Relaxed structures: KNa2CuO2

Hydrostatic pressure was applied to KNa2CuO2. The atoms and the lattice relaxed at each pressure.

KNa2CuO2 (I4mm), relaxed in r2SCAN (VASP):
{"group": "I4mm", "cell": {"a": 4.342, "c": 10.644}, "sites": [["Cu", "2a", 0, 0, 0.0025], ["K", "2a", 0, 0, 0.4312], ["Na", "4b", 0, 0.5, 0.2287], ["O", "2a", 0, 0, 0.1706], ["O", "2a", 0, 0, 0.8333]]}

KNa2CuO2 (I4mm), relaxed in LDA (GPAW):
{"group": "I4mm", "cell": {"a": 4.27, "c": 10.45}, "sites": [["Cu", "2a", 0, 0, 0.0027], ["K", "2a", 0, 0, 0.4307], ["Na", "4b", 0, 0.5, 0.2284], ["O", "2a", 0, 0, 0.1722], ["O", "2a", 0, 0, 0.8326]]}

KNa2CuO2 (started in I4mm), at 4 GPa, relaxed in r2SCAN (VASP):
{"group": "I4/mmm", "cell": {"a": 4.491, "c": 8.948}, "sites": [["Cu", "2b", 0, 0, 0.5], ["K", "2a", 0, 0, 0], ["Na", "4d", 0, 0.5, 0.25], ["O", "4e", 0, 0, 0.3019]]}

KNa2CuO2 (started in I4mm), at 4 GPa, relaxed in PBEsol (VASP):
{"group": "I4/mmm", "cell": {"a": 4.515, "c": 8.864}, "sites": [["Cu", "2b", 0, 0, 0.5], ["K", "2a", 0, 0, 0], ["Na", "4d", 0, 0.5, 0.25], ["O", "4e", 0, 0, 0.3003]]}

KNa2CuO2 (started in I4mm), at 4 GPa, relaxed in LDA (GPAW):
{"group": "I4/mmm", "cell": {"a": 4.44, "c": 8.706}, "sites": [["Cu", "2b", 0, 0, 0.5], ["K", "2a", 0, 0, 0], ["Na", "4d", 0, 0.5, 0.25], ["O", "4e", 0, 0, 0.2982]]}

KNa2CuO2 (I4mm), at 8 GPa, relaxed in r2SCAN (VASP):
{"group": "I4mm", "cell": {"a": 4.409, "c": 8.788}, "sites": [["Cu", "2a", 0, 0, 0.9825], ["K", "2a", 0, 0, 0.4827], ["Na", "4b", 0, 0.5, 0.2324], ["O", "2a", 0, 0, 0.183], ["O", "2a", 0, 0, 0.782]]}

KNa2CuO2 (I4mm), at 8 GPa, relaxed in PBEsol (VASP):
{"group": "I4mm", "cell": {"a": 4.423, "c": 8.72}, "sites": [["Cu", "2a", 0, 0, 0.9825], ["K", "2a", 0, 0, 0.4824], ["Na", "4b", 0, 0.5, 0.2326], ["O", "2a", 0, 0, 0.1841], ["O", "2a", 0, 0, 0.7808]]}

KNa2CuO2 (started in I4mm), at 8 GPa, relaxed in LDA (GPAW):
{"group": "I4/mmm", "cell": {"a": 4.359, "c": 8.581}, "sites": [["Cu", "2b", 0, 0, 0.5], ["K", "2a", 0, 0, 0], ["Na", "4d", 0, 0.5, 0.25], ["O", "4e", 0, 0, 0.2964]]}

KNa2CuO2 (I4mm), at 12 GPa, relaxed in r2SCAN (VASP):
{"group": "I4mm", "cell": {"a": 4.342, "c": 8.668}, "sites": [["Cu", "2a", 0, 0, 0.9827], ["K", "2a", 0, 0, 0.4822], ["Na", "4b", 0, 0.5, 0.2324], ["O", "2a", 0, 0, 0.1849], ["O", "2a", 0, 0, 0.7805]]}

KNa2CuO2 (I4mm), at 12 GPa, relaxed in PBEsol (VASP):
{"group": "I4mm", "cell": {"a": 4.352, "c": 8.596}, "sites": [["Cu", "2a", 0, 0, 0.9826], ["K", "2a", 0, 0, 0.4825], ["Na", "4b", 0, 0.5, 0.2325], ["O", "2a", 0, 0, 0.186], ["O", "2a", 0, 0, 0.7791]]}

KNa2CuO2 (I4mm), at 12 GPa, relaxed in LDA (GPAW):
{"group": "I4mm", "cell": {"a": 4.294, "c": 8.48}, "sites": [["Cu", "2a", 0, 0, 0.9825], ["K", "2a", 0, 0, 0.4825], ["Na", "4b", 0, 0.5, 0.2325], ["O", "2a", 0, 0, 0.1875], ["O", "2a", 0, 0, 0.7775]]}
